PtRu8 (I4/mmm)

PtRu8 was derived from PtNi8 (I4/mmm) by replacing Ni by Ru.

Method
Structure relaxed by r2SCAN in the program VASP. Also run on that structure: the hybrid HSE06 (our DFT code) and GAM (VASP). Relaxed separately: the machine-learned potential PET-OMat-S.

Computing times, on virtual CPUs of a shared AMD EPYC server
Method | k-points | One run
r2SCAN (VASP) | 9×9×9 | not given
GAM (VASP) | 9×9×9 | not given
r2SCAN (our DFT code) | 9×9×9 | 66 s on 2 CPUs
HSE06 (our DFT code) | 9×9×9 | 38 s on 16 CPUs
PET-OMat-S | n/a | under 1 s on 1 CPU
One run is the wall time to compute the 9-atom cell from scratch, at fixed geometry with those k-points, plus any analysis of its bands, orbitals and charges, which differs between methods.

Optical values are for the mean permittivity over polarisations, from direct transitions, broadened by 0.1 eV or more, and lack excitons, local fields and phonons. They have a k-mesh of their own (12×12×12), which can leave them a few per cent off. Free electrons have Gaussian fillings of 0.2 eV here, and an assumed damping of 0.1 eV. In tests on known metals, the reflectance of orange or red light was typically 5 points off, but up to 30 in coloured ones such as copper and gold. In tests on known crystals, the index and extinction at 193 nm were typically 0.1 off, and at times 0.6. HSE06 tends to make a metal's bands too wide and its moments too large, so a GGA is often nearer to measurement. GAM is a nonseparable gradient functional of the Minnesota family, made for molecules, including those with transition metals. The density of states is a broadened average over interpolated bands, and can be 20% or more from the value at the Fermi level itself.

Properties
Property | Method and value
Formation energy (eV/atom) | r2SCAN gives 0.070, PET-OMat-S gives 0.068
Volume per atom (Å³) | r2SCAN gives 13.78, PET-OMat-S gives 13.99
Reflectance at 589 nm (%) | r2SCAN gives 75.9
Refractive index at 589 nm | r2SCAN gives 3.44
Extinction coefficient at 193 nm | r2SCAN gives 2.39
Bulk modulus (GPa) | PET-OMat-S gives 286
Density of states at E_F (states/eV per atom) | r2SCAN gives 1.03, HSE06 gives 0.85, GAM gives 1.14

It has no band gap in r2SCAN, and the states at the Fermi level are mainly Ru d. It has none in HSE06 either. In GPAW, PBEsol gives an extinction coefficient at 193 nm of 2.18 (while in VASP it gives 2.37).

Stability
At 0 K, PET-OMat-S finds no imaginary vibration in a supercell of 72 atoms. In r2SCAN it is unstable against its elements.

Structure
The crystal is tetragonal (I4/mmm). Its primitive cell in fractional coordinates:
a, b, c = 6.017, 6.017, 6.017 Å; α, β, γ = 95.74°, 95.74°, 143.13°
Ru 0.3297 0.3297 0.6594
Ru 0.6703 0.6703 0.3406
Ru 0.3297 0.6703 0
Ru 0.6703 0.3297 0
Ru 0 0.3369 0.3369
Ru 0 0.6631 0.6631
Ru 0.3369 0 0.3369
Ru 0.6631 0 0.6631
Pt 0 0 0